YTl2InCl6 (R3)

YTl2InCl6 was derived from ScTl2InCl6 (R3) by replacing Sc by Y.

We optimised the atoms and lattice with plane-wave PBEsol in our DFT code, keeping the symmetry. For comparison we relaxed it with the hybrid HSE06 (our DFT code) and the machine-learned potential PET-OMat-S.

Computing times, on virtual CPUs of a shared AMD EPYC server
Method | k-points | One run
PBEsol (our DFT code) | 4×4×4 | 31 s on 1 CPU
mBEEF (VASP) | 4×4×4 | not given
DD-PBE0 (our DFT code) | 3×3×3 | 37 s on 2 CPUs
HSE06 (our DFT code) | 2×2×2 | 32 s on 1 CPU
PET-OMat-S | n/a | under 1 s on 1 CPU
One run is the wall time to compute the 10-atom cell from scratch, at fixed geometry with those k-points, plus any analysis of its bands, orbitals and charges, which differs between methods. One run of DD-PBE0 (our DFT code) leaves out the run for its permittivity. Semilocal runs correct the energies, forces and stresses of HSE06 (our DFT code) for a coarse k-mesh, and a single run's time leaves them out.

Spin-orbit coupling is left out of the properties listed below, though the crystal holds Tl. The HSE06 k-mesh is coarse, which can put its gap about 0.05 eV off.

Band gap (eV): PBEsol gives 3.29, HSE06 gives 4.46
Formation energy (eV/atom): PBEsol gives −1.503, HSE06 gives −1.636, PET-OMat-S gives −1.696
Volume per atom (Å³): PBEsol gives 32.68, HSE06 gives 35.21, PET-OMat-S gives 35.33
Mean static permittivity: PBEsol gives 12.3
Bulk modulus (GPa): PBEsol gives 17, HSE06 gives 14, PET-OMat-S gives 15

In PBEsol the valence edge is mainly Cl p and In s. r2SCAN in our DFT code has no result, as it relaxes the parent to another structure. r2SCAN in the program VASP has no result, as it relaxes the parent to another structure.

At 0 K, PBEsol finds no imaginary vibration at the zone centre.

The crystal is trigonal (R3). Its primitive cell in extended XYZ format, in Å:
10
Lattice="-2.2128 3.8326 -6.4233 4.4255 0 -6.4233 -2.2128 -3.8326 -6.4233" pbc="T T T"
Cl -2.572 1.645 -10.711
Cl -0.139 -3.05 -10.711
Cl 2.711 1.405 -10.711
Cl -1.869 -0.875 -7.325
Cl 1.693 -1.181 -7.325
Cl 0.177 2.056 -7.325
Y 0 0 -5.67
In 0 0 -15.144
Tl 0 0 -19.164
Tl 0 0 -9.737